Relaxed structures: Mg5Sc3

In Mg5Sc3, one Sc atom in 12 (14-fold site) was replaced by Zr or Lu. All runs used one cell of 32 atoms, in which the atoms and the lattice relaxed.

Zr substituting for Sc (14-fold site) in Mg5Sc3 (Cmmm), 1 in 12, relaxed in r2SCAN:
{"group": "Fmm2", "cell": {"a": 9.979, "b": 14.635, "c": 20.069}, "sites": [["Mg", "8b", 0.25, 0.25, 0.2507], ["Mg", "8c", 0, 0.1234, 0.7497], ["Mg", "8c", 0, 0.1239, 0.2495], ["Mg", "8c", 0, 0.1259, 0.0001], ["Mg", "8c", 0, 0.1263, 0.5002], ["Mg", "8d", 0.2486, 0, 0.0014], ["Mg", "16e", 0.2496, 0.1256, 0.1251], ["Mg", "16e", 0.2498, 0.124, 0.3749], ["Sc", "4a", 0, 0, 0.3777], ["Sc", "4a", 0, 0, 0.6224], ["Sc", "4a", 0, 0, 0.8779], ["Sc", "8b", 0.25, 0.25, 0.4996], ["Sc", "8c", 0, 0.2487, 0.1278], ["Sc", "8c", 0, 0.2499, 0.8724], ["Sc", "8d", 0.247, 0, 0.2485], ["Zr", "4a", 0, 0, 0.1221]]}

Zr substituting for Sc (14-fold site) in Mg5Sc3 (Cmmm), 1 in 12, relaxed in PBEsol:
{"group": "Fmm2", "cell": {"a": 9.874, "b": 14.587, "c": 19.871}, "sites": [["Mg", "8b", 0.25, 0.25, 0.2507], ["Mg", "8c", 0, 0.1233, 0.7498], ["Mg", "8c", 0, 0.124, 0.2496], ["Mg", "8c", 0, 0.1258, 0.0002], ["Mg", "8c", 0, 0.1263, 0.5002], ["Mg", "8d", 0.2486, 0, 0.0015], ["Mg", "16e", 0.2496, 0.1256, 0.125], ["Mg", "16e", 0.2498, 0.1239, 0.3749], ["Sc", "4a", 0, 0, 0.3776], ["Sc", "4a", 0, 0, 0.6225], ["Sc", "4a", 0, 0, 0.8777], ["Sc", "8b", 0.25, 0.25, 0.4995], ["Sc", "8c", 0, 0.2487, 0.1277], ["Sc", "8c", 0, 0.2497, 0.8726], ["Sc", "8d", 0.2467, 0, 0.2483], ["Zr", "4a", 0, 0, 0.1225]]}

Zr substituting for Sc (14-fold site) in Mg5Sc3 (Cmmm), 1 in 12, relaxed in HSE06:
{"group": "Fmm2", "cell": {"a": 9.958, "b": 14.713, "c": 20.053}, "sites": [["Mg", "8b", 0.25, 0.25, 0.2509], ["Mg", "8c", 0, 0.1244, 0.0003], ["Mg", "8c", 0, 0.1248, 0.4999], ["Mg", "8c", 0, 0.1248, 0.7496], ["Mg", "8c", 0, 0.1254, 0.2491], ["Mg", "8d", 0.2486, 0, 0.0019], ["Mg", "16e", 0.2488, 0.1257, 0.1252], ["Mg", "16e", 0.2497, 0.1238, 0.375], ["Sc", "4a", 0, 0, 0.3763], ["Sc", "4a", 0, 0, 0.6233], ["Sc", "4a", 0, 0, 0.8767], ["Sc", "8b", 0.25, 0.25, 0.4997], ["Sc", "8c", 0, 0.2495, 0.1266], ["Sc", "8c", 0, 0.2497, 0.8734], ["Sc", "8d", 0.2468, 0, 0.2485], ["Zr", "4a", 0, 0, 0.1232]]}

Lu substituting for Sc (14-fold site) in Mg5Sc3 (Cmmm), 1 in 12, relaxed in r2SCAN:
{"group": "Fmm2", "cell": {"a": 10.013, "b": 14.701, "c": 20.158}, "sites": [["Lu", "4a", 0, 0, 0.1223], ["Mg", "8b", 0.25, 0.25, 0.2505], ["Mg", "8c", 0, 0.1248, 0.7495], ["Mg", "8c", 0, 0.1253, 0.2518], ["Mg", "8c", 0, 0.1262, 0.5004], ["Mg", "8c", 0, 0.1267, 0.9978], ["Mg", "8d", 0.2497, 0, 0.5], ["Mg", "16e", 0.2459, 0.1266, 0.6251], ["Mg", "16e", 0.25, 0.1249, 0.8751], ["Sc", "4a", 0, 0, 0.3778], ["Sc", "4a", 0, 0, 0.6227], ["Sc", "4a", 0, 0, 0.8765], ["Sc", "8b", 0.25, 0.25, 0], ["Sc", "8c", 0, 0.2475, 0.1272], ["Sc", "8c", 0, 0.25, 0.3728], ["Sc", "8d", 0.2496, 0, 0.2499]]}

Lu substituting for Sc (14-fold site) in Mg5Sc3 (Cmmm), 1 in 12, relaxed in PBEsol:
{"group": "Fmm2", "cell": {"a": 9.917, "b": 14.629, "c": 19.973}, "sites": [["Lu", "4a", 0, 0, 0.1225], ["Mg", "8b", 0.25, 0.25, 0.2505], ["Mg", "8c", 0, 0.1247, 0.7494], ["Mg", "8c", 0, 0.1251, 0.252], ["Mg", "8c", 0, 0.1264, 0.5004], ["Mg", "8c", 0, 0.1267, 0.9978], ["Mg", "8d", 0.2496, 0, 0.5001], ["Mg", "16e", 0.2456, 0.1266, 0.6251], ["Mg", "16e", 0.25, 0.1249, 0.8751], ["Sc", "4a", 0, 0, 0.3778], ["Sc", "4a", 0, 0, 0.6227], ["Sc", "4a", 0, 0, 0.8763], ["Sc", "8b", 0.25, 0.25, 0.5], ["Sc", "8c", 0, 0.2471, 0.1271], ["Sc", "8c", 0, 0.25, 0.8729], ["Sc", "8d", 0.2494, 0, 0.2498]]}

Lu substituting for Sc (14-fold site) in Mg5Sc3 (Cmmm), 1 in 12, relaxed in HSE06:
{"group": "Fmm2", "cell": {"a": 10.004, "b": 14.781, "c": 20.169}, "sites": [["Lu", "4a", 0, 0, 0.1231], ["Mg", "8b", 0.25, 0.25, 0.2506], ["Mg", "8c", 0, 0.1246, 0.5004], ["Mg", "8c", 0, 0.1254, 0.9974], ["Mg", "8c", 0, 0.1267, 0.7496], ["Mg", "8c", 0, 0.1269, 0.2519], ["Mg", "8d", 0.2494, 0, 0.4999], ["Mg", "16e", 0.2455, 0.1268, 0.6252], ["Mg", "16e", 0.2499, 0.1249, 0.8751], ["Sc", "4a", 0, 0, 0.3765], ["Sc", "4a", 0, 0, 0.6242], ["Sc", "4a", 0, 0, 0.8751], ["Sc", "8b", 0.25, 0.25, 0.0001], ["Sc", "8c", 0, 0.2476, 0.1258], ["Sc", "8c", 0, 0.2498, 0.3741], ["Sc", "8d", 0.2498, 0, 0.7501]]}
